Computed properties of BaPdRhGe2 (C2)

BaPdRhGe2 was modelled from BaPdRhGe2 (I-4m2) by rearranging the Rh and Pd atoms into a pattern of space group C2.

How was it computed?
r2SCAN: meta-GGA DFT (VASP), gave the structure
PBEsol: plane-wave DFT (Quantum ESPRESSO), relaxed for itself
MACE-MPA-0: machine-learned potential, relaxed for itself

Computing times, on virtual CPUs of a shared Intel Xeon server
Method | k-points | One run
r2SCAN (VASP) | 6×6×6 | not given
r2SCAN (GPAW) | 6×6×6 | 17 min on 8 CPUs
PBEsol (Quantum ESPRESSO) | 6×6×6 | not given
v2-sregTM (VASP) | 6×6×6 | not given
MACE-MPA-0 | n/a | under 1 s on 1 CPU
One run is the wall time to compute the 15-atom cell from scratch, at fixed geometry with those k-points, plus any analysis of its bands, orbitals and charges, which differs between methods.

The density of states is a broadened average over interpolated bands, and can be 20% or more from the value at the Fermi level itself. The k-mesh alone changes the proportions of a cell here by 6.5%, so axial ratios and single lattice constants are uncertain by about that much. The k-mesh alone can make changes of about 3% in the density of states, so its trend here is hardly resolved.

Where are the atoms?
The crystal is monoclinic (C2). Its primitive cell in extended XYZ format, in Å:
15
Lattice="-4.2325 -4.2325 -0.0031 2.1185 2.1185 6.2758 -8.3318 4.0994 -0.0016" pbc="T T T"
Ge -8.337 4.063 4.426
Ge -4.139 -0.04 4.446
Ge -4.181 4.181 4.432
Ge -6.295 2.067 1.841
Ge -10.41 1.991 1.843
Ge -6.306 -2.207 1.824
Rh -6.243 4.13 3.136
Rh -2.092 -0.022 3.136
Rh -8.35 2.004 3.135
Pd -6.274 -0.072 3.135
Pd -4.211 -2.136 3.135
Pd -4.167 2.053 3.136
Ba -8.331 4.099 -0.002
Ba -4.191 -0.041 -0.002
Ba -8.374 -0.091 -0.003

What does the calculation predict?
Property | r2SCAN | PBEsol | MACE-MPA-0
Formation energy (eV/atom) | −0.740 | −0.700 | −0.702
Volume per atom (Å³) | 22.01 | 20.91 | 22.47
Bulk modulus (GPa) | n/a | n/a | 60
Density of states within 0.4 eV of E_F (states/eV per atom) | 0.54 | 0.61 | n/a

It has no band gap in r2SCAN.

What is known of its stability?
At 0 K, MACE-MPA-0 finds no imaginary vibration in a supercell of 60 atoms.